Relaxed structures: Sr2PbSnO6

In Sr2PbSnO6, every Sn atom was replaced by Ti, Ge, Nb or Hf. Each began in the structure of Sr2PbSnO6, and the atoms and the lattice relaxed within its symmetry.

Sr2PbTiO6 (Fm-3m), unstable to distortion according to a learned potential, relaxed in LDA (VASP):
{"group": "Fm-3m", "cell": {"a": 8.075}, "sites": [["O", "24e", 0, 0, 0.2623], ["Pb", "4a", 0, 0, 0], ["Sr", "8c", 0.25, 0.25, 0.25], ["Ti", "4b", 0, 0, 0.5]]}

Sr2PbGeO6 (Fm-3m), unstable to distortion according to a learned potential, relaxed in PBEsol (Quantum ESPRESSO):
{"group": "Fm-3m", "cell": {"a": 8.015}, "sites": [["Ge", "4b", 0, 0, 0.5], ["O", "24e", 0, 0, 0.2642], ["Pb", "4a", 0, 0, 0], ["Sr", "8c", 0.25, 0.25, 0.25]]}

Sr2PbGeO6 (Fm-3m), unstable to distortion according to a learned potential, relaxed in LDA (VASP):
{"group": "Fm-3m", "cell": {"a": 7.997}, "sites": [["Ge", "4b", 0, 0, 0.5], ["O", "24e", 0, 0, 0.2646], ["Pb", "4a", 0, 0, 0], ["Sr", "8c", 0.25, 0.25, 0.25]]}

Sr2PbGeO6 (Fm-3m), held on the lattice of Sr2PbSnO6, relaxed in r2SCAN (VASP):
{"group": "Fm-3m", "cell": {"a": 8.3}, "sites": [["Ge", "4b", 0, 0, 0.5], ["O", "24e", 0, 0, 0.2655], ["Pb", "4a", 0, 0, 0], ["Sr", "8c", 0.25, 0.25, 0.25]]}

Sr2PbGeO6 (Fm-3m), held on the lattice of Sr2PbSnO6, relaxed in PBEsol (Quantum ESPRESSO):
{"group": "Fm-3m", "cell": {"a": 8.284}, "sites": [["Ge", "4b", 0, 0, 0.5], ["O", "24e", 0, 0, 0.265], ["Pb", "4a", 0, 0, 0], ["Sr", "8c", 0.25, 0.25, 0.25]]}

Sr2PbGeO6 (Fm-3m), held on the lattice of Sr2PbSnO6, relaxed in LDA (VASP):
{"group": "Fm-3m", "cell": {"a": 8.255}, "sites": [["Ge", "4b", 0, 0, 0.5], ["O", "24e", 0, 0, 0.2653], ["Pb", "4a", 0, 0, 0], ["Sr", "8c", 0.25, 0.25, 0.25]]}
